V2TeSe3 (P-3m1)

This crystal was derived from TaS2 (P-3m1) by replacing Ta by V, then replacing S by Te, then replacing 75% of the Te by Se in an ordered pattern.

The geometry is from r2SCAN+D3(BJ) (our DFT code, 500 eV cutoff) under symmetry constraints. Values from the hybrid HSE06+D3(BJ) (our DFT code) follow a separate relaxation.

Computing times, on virtual CPUs of a shared AMD EPYC server
Method | k-points | One run
r2SCAN+D3(BJ) (our DFT code) | 5×5×5 | 2.7 min on 1 CPU
HSEsol (our DFT code) | 5×5×5 | 1.8 min on 16 CPUs
HSE06+D3(BJ) (our DFT code) | 5×5×5 | 1.7 min on 12 CPUs
PBEsol+DMFT (w2dynamics) | 6×6×6 | not given
One run is the wall time to compute the 12-atom cell from scratch, at fixed geometry with those k-points, plus any analysis of its bands, orbitals and charges, which differs between methods. DMFT's k-points and times are for primitive cells, which can have fewer atoms, and one run covers its bands and all the iterations of its loop.

r2SCAN+D3(BJ) tends to overstate a metal's moments. HSE06+D3(BJ) (our DFT code): In tests on layered crystals, this functional made a layer's own lattice about 1% too small, and put the layers about 3% too close. HSE06+D3(BJ) tends to make a metal's bands too wide and its moments too large, so a GGA is often nearer to measurement. Bulk V2TeSe3 was computed with parallel spins. At its relaxed geometry under rVV10, the lower of two antiparallel starts ends within 15 meV per magnetic atom, so the true order is left open. That test may not hold for r2SCAN+D3(BJ), which finds much larger moments.

data_V2TeSe3
_symmetry_space_group_name_H-M 'P-3m1'
_symmetry_Int_Tables_number 164
_cell_length_a 6.907
_cell_length_b 6.907
_cell_length_c 6.327
_cell_angle_alpha 90
_cell_angle_beta 90
_cell_angle_gamma 120
loop_
_atom_site_label
_atom_site_fract_x
_atom_site_fract_y
_atom_site_fract_z
Se1 0.3333 0.1667 0.2383
Te1 0.3333 0.6667 0.2843
V1 0 0 0
V2 0 0.5 0

At 0 K, r2SCAN+D3(BJ) finds it unstable, with imaginary vibration at the zone centre (down to 62i cm⁻¹), though rVV10 in our DFT code finds no imaginary vibration at the zone centre.

Property | Method and value
Formation energy (eV/atom) | r2SCAN+D3(BJ) gives −0.725, HSE06+D3(BJ) gives −0.761
Spin moment per atom (μB) | r2SCAN+D3(BJ) gives 0.39, HSE06+D3(BJ) gives 0.40
Volume per atom (Å³) | r2SCAN+D3(BJ) gives 21.78, HSE06+D3(BJ) gives 20.07

It has no band gap in r2SCAN+D3(BJ), and the states at the Fermi level are mainly V d. It has none in HSEsol or HSE06+D3(BJ) either. Local-orbital LDA in the program SIESTA disagrees on the spin moment per atom, giving 0.23 μB. Dynamical mean-field theory (PBEsol+DMFT in w2dynamics; U = 4.9 eV and J = 0.64 eV on V d; a static U of 3 eV on Se p and 2 eV on Te p) describes the paramagnet at 600 K. Such results depend on U and J, and some true Mott insulators stay metals. The paramagnet is a Fermi liquid. It has a mass enhancement of 1.7 and unscreened d moments of up to 0.9 μB.